Relaxed structures: PtPdAgGa

One point defect at a time was put into PtPdAgGa: Ga vacancy; Pt-on-Pd antisite; Ag-on-Pt antisite. The perfect cell has 32 atoms. Its lattice was held, and the atoms relaxed.

A neutral Ga vacancy in PtPdAgGa (P4mm), 32-atom cell, relaxed in r2SCAN:
{"group": "I4mm", "cell": {"a": 8.244, "c": 14.4}, "sites": [["Ag", "2a", 0, 0, 0.3617], ["Ag", "2a", 0, 0, 0.8605], ["Ag", "4b", 0, 0.5, 0.3597], ["Ag", "8c", 0.2496, 0.2496, 0.8607], ["Ga", "2a", 0, 0, 0.6084], ["Ga", "4b", 0, 0.5, 0.1103], ["Ga", "8c", 0.2401, 0.2401, 0.1091], ["Pd", "8d", 0, 0.2498, 0.9993], ["Pd", "8d", 0, 0.2505, 0.5017], ["Pt", "8d", 0, 0.2452, 0.219], ["Pt", "8d", 0, 0.2496, 0.7165]]}

A neutral Ga vacancy in PtPdAgGa (P4mm), 32-atom cell, relaxed in PBEsol:
{"group": "I4mm", "cell": {"a": 8.185, "c": 14.292}, "sites": [["Ag", "2a", 0, 0, 0.3619], ["Ag", "2a", 0, 0, 0.8601], ["Ag", "4b", 0, 0.5, 0.3598], ["Ag", "8c", 0.2496, 0.2496, 0.8607], ["Ga", "2a", 0, 0, 0.6082], ["Ga", "4b", 0, 0.5, 0.1096], ["Ga", "8c", 0.2402, 0.2402, 0.1087], ["Pd", "8d", 0, 0.2491, 0.9982], ["Pd", "8d", 0, 0.2506, 0.5006], ["Pt", "8d", 0, 0.2454, 0.2205], ["Pt", "8d", 0, 0.2498, 0.718]]}

A neutral Pt-on-Pd antisite in PtPdAgGa (P4mm), 32-atom cell, relaxed in r2SCAN:
{"group": "I4mm", "cell": {"a": 8.244, "c": 14.4}, "sites": [["Ag", "8d", 0, 0.25, 0.8603], ["Ag", "8d", 0, 0.2511, 0.3608], ["Ga", "8d", 0, 0.2491, 0.1091], ["Ga", "8d", 0, 0.2497, 0.6086], ["Pd", "2a", 0, 0, 0.4994], ["Pd", "4b", 0, 0.5, 0.0006], ["Pd", "8c", 0.2497, 0.2497, 0.4996], ["Pt", "2a", 0, 0, 0.0007], ["Pt", "2a", 0, 0, 0.2214], ["Pt", "2a", 0, 0, 0.7181], ["Pt", "4b", 0, 0.5, 0.2179], ["Pt", "8c", 0.2498, 0.2498, 0.2183]]}

A neutral Pt-on-Pd antisite in PtPdAgGa (P4mm), 32-atom cell, relaxed in PBEsol:
{"group": "I4mm", "cell": {"a": 8.185, "c": 14.292}, "sites": [["Ag", "8d", 0, 0.2502, 0.8603], ["Ag", "8d", 0, 0.2508, 0.3608], ["Ga", "8d", 0, 0.2494, 0.1088], ["Ga", "8d", 0, 0.2497, 0.6083], ["Pd", "2a", 0, 0, 0.4984], ["Pd", "4b", 0, 0.5, 0.4995], ["Pd", "8c", 0.2499, 0.2499, 0.4986], ["Pt", "2a", 0, 0, 0.2223], ["Pt", "2a", 0, 0, 0.7196], ["Pt", "2a", 0, 0, 0.999], ["Pt", "4b", 0, 0.5, 0.2195], ["Pt", "8c", 0.2498, 0.2498, 0.2198]]}

A neutral Ag-on-Pt antisite in PtPdAgGa (P4mm), 32-atom cell, relaxed in r2SCAN:
{"group": "I4mm", "cell": {"a": 8.244, "c": 14.4}, "sites": [["Ag", "2a", 0, 0, 0.2348], ["Ag", "8d", 0, 0.2476, 0.8594], ["Ag", "8d", 0, 0.2556, 0.3624], ["Ga", "8d", 0, 0.2498, 0.6085], ["Ga", "8d", 0, 0.2521, 0.107], ["Pd", "2a", 0, 0, 0.0024], ["Pd", "2a", 0, 0, 0.4993], ["Pd", "4b", 0, 0.5, 0.4995], ["Pd", "8c", 0.2498, 0.2498, 0.9996], ["Pt", "2a", 0, 0, 0.7167], ["Pt", "4b", 0, 0.5, 0.2185], ["Pt", "8c", 0.2475, 0.2475, 0.2167]]}

A neutral Ag-on-Pt antisite in PtPdAgGa (P4mm), 32-atom cell, relaxed in PBEsol:
{"group": "I4mm", "cell": {"a": 8.185, "c": 14.292}, "sites": [["Ag", "2a", 0, 0, 0.2333], ["Ag", "8d", 0, 0.248, 0.8597], ["Ag", "8d", 0, 0.2546, 0.3621], ["Ga", "8d", 0, 0.2499, 0.608], ["Ga", "8d", 0, 0.2519, 0.1069], ["Pd", "2a", 0, 0, 0.0009], ["Pd", "2a", 0, 0, 0.4984], ["Pd", "4b", 0, 0.5, 0.4984], ["Pd", "8c", 0.2498, 0.2498, 0.9987], ["Pt", "2a", 0, 0, 0.7184], ["Pt", "4b", 0, 0.5, 0.22], ["Pt", "8c", 0.2481, 0.2481, 0.2185]]}
